Relaxed structures: RhCoAl2

One point defect at a time was put into RhCoAl2: Co vacancy; Rh-on-Co antisite; Al-on-Rh antisite. The perfect cell has 32 atoms. Its lattice was held, and the atoms relaxed.

RhCoAl2 (P4/mmm), spin-polarized, relaxed in r2SCAN (VASP):
{"group": "P4/mmm", "cell": {"a": 2.92, "c": 5.771}, "sites": [["Al", "2g", 0, 0, 0.2358], ["Co", "1c", 0.5, 0.5, 0], ["Rh", "1d", 0.5, 0.5, 0.5]]}

A neutral Co vacancy in RhCoAl2 (P4/mmm), 32-atom cell, spin-polarized, relaxed in r2SCAN (VASP):
{"group": "I4/mmm", "cell": {"a": 8.259, "c": 11.543}, "sites": [["Al", "16n", 0, 0.2453, 0.1157], ["Al", "16n", 0, 0.2498, 0.3813], ["Co", "2b", 0, 0, 0.5], ["Co", "4c", 0, 0.5, 0], ["Co", "8h", 0.2459, 0.2459, 0.5], ["Rh", "4d", 0, 0.5, 0.25], ["Rh", "4e", 0, 0, 0.2502], ["Rh", "8f", 0.25, 0.25, 0.25]]}

A neutral Co vacancy in RhCoAl2 (P4/mmm), 32-atom cell, spin-polarized, relaxed in PBEsol (VASP):
{"group": "I4/mmm", "cell": {"a": 8.228, "c": 11.556}, "sites": [["Al", "16n", 0, 0.2445, 0.1157], ["Al", "16n", 0, 0.2497, 0.3814], ["Co", "2b", 0, 0, 0.5], ["Co", "4c", 0, 0.5, 0], ["Co", "8h", 0.2461, 0.2461, 0.5], ["Rh", "4d", 0, 0.5, 0.25], ["Rh", "4e", 0, 0, 0.251], ["Rh", "8f", 0.25, 0.25, 0.25]]}

A neutral Rh-on-Co antisite in RhCoAl2 (P4/mmm), 32-atom cell, spin-polarized, relaxed in r2SCAN (VASP):
{"group": "I4/mmm", "cell": {"a": 8.259, "c": 11.543}, "sites": [["Al", "16n", 0, 0.2496, 0.3825], ["Al", "16n", 0, 0.2544, 0.1199], ["Co", "2b", 0, 0, 0.5], ["Co", "4c", 0, 0.5, 0], ["Co", "8h", 0.2498, 0.2498, 0], ["Rh", "2a", 0, 0, 0], ["Rh", "4d", 0, 0.5, 0.25], ["Rh", "4e", 0, 0, 0.2516], ["Rh", "8f", 0.25, 0.25, 0.25]]}

A neutral Rh-on-Co antisite in RhCoAl2 (P4/mmm), 32-atom cell, spin-polarized, relaxed in PBEsol (VASP):
{"group": "I4/mmm", "cell": {"a": 8.228, "c": 11.556}, "sites": [["Al", "16n", 0, 0.2494, 0.382], ["Al", "16n", 0, 0.2544, 0.1203], ["Co", "2b", 0, 0, 0.5], ["Co", "4c", 0, 0.5, 0], ["Co", "8h", 0.2497, 0.2497, 0.5], ["Rh", "2a", 0, 0, 0], ["Rh", "4d", 0, 0.5, 0.25], ["Rh", "4e", 0, 0, 0.2511], ["Rh", "8f", 0.25, 0.25, 0.25]]}

A neutral Al-on-Rh antisite in RhCoAl2 (P4/mmm), 32-atom cell, spin-polarized, relaxed in r2SCAN (VASP):
{"group": "I4/mmm", "cell": {"a": 8.259, "c": 11.543}, "sites": [["Al", "2a", 0, 0, 0], ["Al", "16n", 0, 0.2487, 0.3692], ["Al", "16n", 0, 0.2558, 0.1369], ["Co", "4d", 0, 0.5, 0.25], ["Co", "4e", 0, 0, 0.2473], ["Co", "8f", 0.25, 0.25, 0.25], ["Rh", "2b", 0, 0, 0.5], ["Rh", "4c", 0, 0.5, 0], ["Rh", "8h", 0.244, 0.244, 0]]}

A neutral Al-on-Rh antisite in RhCoAl2 (P4/mmm), 32-atom cell, spin-polarized, relaxed in PBEsol (VASP):
{"group": "I4/mmm", "cell": {"a": 8.228, "c": 11.556}, "sites": [["Al", "2a", 0, 0, 0], ["Al", "16n", 0, 0.2484, 0.3699], ["Al", "16n", 0, 0.2552, 0.1364], ["Co", "4d", 0, 0.5, 0.25], ["Co", "4e", 0, 0, 0.2483], ["Co", "8f", 0.25, 0.25, 0.25], ["Rh", "2b", 0, 0, 0.5], ["Rh", "4c", 0, 0.5, 0], ["Rh", "8h", 0.2441, 0.2441, 0]]}
